Relaxed structures from a DFT study of interstitial K in SnO2 (P42/mnm)

They can include metastable forms and reference structures, such as a clean host or a free molecule. Learned potentials proposed many of the starting structures, and made any amorphous part.

A periodic cell (KO48Sn24, net moment 1 μB), relaxed in DD-RSH-CAM:
73
Lattice="9.5187 0 0 0 9.5187 0 0 0 9.6027" pbc="T T T"
O 8.064 3.32 0
O 6.209 6.224 0
K 2.378 0.013 0.659
O 8.541 0.942 1.638
O 4.081 1.125 1.611
Sn 7.124 2.424 1.622
Sn 2.413 2.616 1.624
O 5.686 3.848 1.595
O 0.948 3.987 1.628
O 3.807 5.558 1.631
O 8.588 5.696 1.597
Sn 2.342 6.928 1.623
Sn 7.149 7.12 1.622
O 0.673 8.421 1.606
O 5.732 8.602 1.636
O 1.5 1.454 3.104
O 3.255 8.089 3.103
Sn 4.774 0.043 3.202
O 6.254 1.475 3.233
O 8.059 3.326 3.207
Sn 4.802 4.756 3.23
Sn 9.472 4.788 3.229
O 6.215 6.218 3.207
O 8.02 8.069 3.233
Sn 9.499 9.502 3.202
O 3.305 3.352 3.265
O 1.45 6.193 3.264
O 3.808 0.92 4.796
O 8.627 0.929 4.809
Sn 2.344 2.362 4.794
Sn 7.164 2.379 4.812
O 0.898 3.829 4.795
O 5.7 3.841 4.808
O 3.857 5.716 4.798
O 8.574 5.703 4.81
Sn 2.41 7.182 4.794
Sn 7.109 7.165 4.812
O 0.947 8.624 4.794
O 5.647 8.615 4.806
Sn 4.726 0.044 6.407
O 1.461 1.456 6.41
O 6.184 1.501 6.402
O 3.303 3.275 6.389
O 8.071 3.33 6.387
Sn 4.75 4.742 6.383
Sn 0.005 4.802 6.383
O 6.203 6.214 6.387
O 1.452 6.269 6.389
O 8.09 8.043 6.402
O 3.295 8.087 6.409
Sn 0.029 9.499 6.407
O 8.537 0.935 7.93
O 5.738 8.61 7.926
Sn 2.346 2.429 7.995
Sn 7.148 2.444 7.969
O 0.929 3.916 7.959
O 5.694 3.857 7.994
O 3.825 5.628 7.961
O 8.58 5.687 7.996
Sn 2.409 7.116 7.995
Sn 7.126 7.1 7.969
O 3.816 0.88 8.103
O 0.938 8.663 8.1
Sn 9.261 0.064 9.579
O 6.347 1.451 9.577
O 1.211 1.776 9.583
O 3.31 3.351 9.574
Sn 4.78 4.787 9.582
Sn 9.493 4.758 9.582
O 1.445 6.193 9.573
O 3.544 7.768 9.582
O 7.926 8.093 9.576
Sn 5.013 9.48 9.578
